Crystal record: ScIn2Te2S2 (Cm)

This crystal was built from Sc3Te2S2 (C2/m) by replacing 66.7% of the Sc by In in an ordered pattern.

We optimised the atoms and lattice with plane-wave PBEsol in our DFT code, keeping the symmetry. For comparison we relaxed it with the hybrid HSE06 (our DFT code), the machine-learned potential PET-OMat-S and r2SCAN (our DFT code).

Computing times, on virtual CPUs of a shared AMD EPYC server
Method | k-points | One run
PBEsol (our DFT code) | 11×11×6 | 2.7 min on 1 CPU
TM (VASP) | 11×11×6 | not given
r2SCAN (our DFT code) | 11×11×6 | 1.9 min on 2 CPUs
HSE06 (our DFT code) | 9×9×5 | 2 min on 8 CPUs
PET-OMat-S | n/a | under 1 s on 1 CPU
One run is the wall time to compute the 7-atom cell from scratch, at fixed geometry with those k-points, plus any analysis of its bands, orbitals and charges, which differs between methods.

The formation energy's elemental references include the S8 molecule. HSE06 tends to make a metal's bands too wide and its moments too large, so a GGA is often nearer to measurement. The density of states is a broadened average over interpolated bands, and can be 20% or more from the value at the Fermi level itself.

data_ScIn2Te2S2
_symmetry_space_group_name_H-M 'Cm'
_symmetry_Int_Tables_number 8
_cell_length_a 13.307
_cell_length_b 3.919
_cell_length_c 7.026
_cell_angle_alpha 90
_cell_angle_beta 97.64
_cell_angle_gamma 90
loop_
_atom_site_label
_atom_site_fract_x
_atom_site_fract_y
_atom_site_fract_z
S1 0.6355 0 0.9028
S2 0.3587 0 0.1159
In1 0.0036 0 0.0004
Sc1 0.7524 0 0.2217
In2 0.2494 0 0.7641
Te1 0.8773 0 0.6162
Te2 0.1231 0 0.3789

Property | PBEsol | HSE06 | PET-OMat-S | r2SCAN
Formation energy (eV/atom) | −0.755 | −0.858 | −0.749 | −0.922
Volume per atom (Å³) | 25.94 | 27.44 | 28.32 | 27.08
Bulk modulus (GPa) | n/a | n/a | 23 | n/a
Density of states within 0.4 eV of E_F (states/eV per atom) | 0.35 | 0.24 | n/a | 0.30

It has no band gap in PBEsol. It has none in HSE06 either.

At 0 K, PBEsol finds a vibration that is very soft or unstable. Its PBEsol energy of mixing from Sc3Te2S2 and In3Te2S2 in the C2/m structure is +48 meV/atom.